Crystal record: PdAg4Sn (C2/m)

The starting structure is a calculated one from the Alexandria database (agm005863038).

How was it computed?
Our DFT code relaxed the cell in r2SCAN, with our DFT code's soft PAW datasets, plane waves to 500 eV, Gaussian smearing of 0.1 eV. A copy was also relaxed with the hybrid HSE06 (our DFT code), PBEsol (our DFT code) and the machine-learned potential MACE-MPA-0.

Computing times, on virtual CPUs of a shared AMD EPYC server
Method | k-points | One run
r2SCAN (our DFT code) | 9×9×7 | 1.7 min on 1 CPU
r2SCAN (VASP) | 9×9×7 | not given
PBEsol (our DFT code) | 9×9×7 | 68 s on 1 CPU
r2SCAN+rVV10 (our DFT code) | 9×9×7 | 59 s on 1 CPU
HSE06 (our DFT code) | 7×7×6 | 48 s on 6 CPUs
HSEsol (our DFT code) | 7×7×6 | 60 s on 4 CPUs
MACE-MPA-0 | n/a | under 1 s on 1 CPU
One run is the wall time to compute the 6-atom cell from scratch, at fixed geometry with those k-points, plus any analysis of its bands, orbitals and charges, which differs between methods.

HSE06 tends to make a metal's bands too wide and its moments too large, so a GGA is often nearer to measurement. The density of states is a broadened average over interpolated bands, and can be 20% or more from the value at the Fermi level itself.

Where are the atoms?
The crystal is monoclinic (C2/m). Its primitive cell in POSCAR format:
PdAg4Sn
1.0
4.6061 -2.1666 0.0404
4.6061 2.1666 0.0404
-1.8174 0 5.2962
Pd Ag Sn
1 4 1
Direct
0 0 0
0.3308 0.3308 0.1623
0.6692 0.6692 0.8377
0.3345 0.3345 0.6728
0.6655 0.6655 0.3272
0 0 0.5

What does the calculation predict?
Property | r2SCAN | HSE06 | PBEsol | MACE-MPA-0
Formation energy (eV/atom) | −0.073 | −0.135 | −0.107 | −0.096
Volume per atom (Å³) | 17.67 | 17.88 | 17.09 | 18.26
Bulk modulus (GPa) | n/a | 98 | 121 | 81
Density of states at E_F (states/eV per atom) | 0.30 | 0.25 | 0.32 | n/a
Shear modulus (GPa) | n/a | n/a | 30 | 22
Debye temperature from elasticity (K) | n/a | n/a | 220 | 190
Highest phonon at Γ (cm⁻¹) | 171 | 167 | 180 | 147

It has no band gap in r2SCAN. It has none in HSE06 or HSEsol either.

What is known of its stability?
At 0 K, r2SCAN finds no imaginary vibration at the zone centre.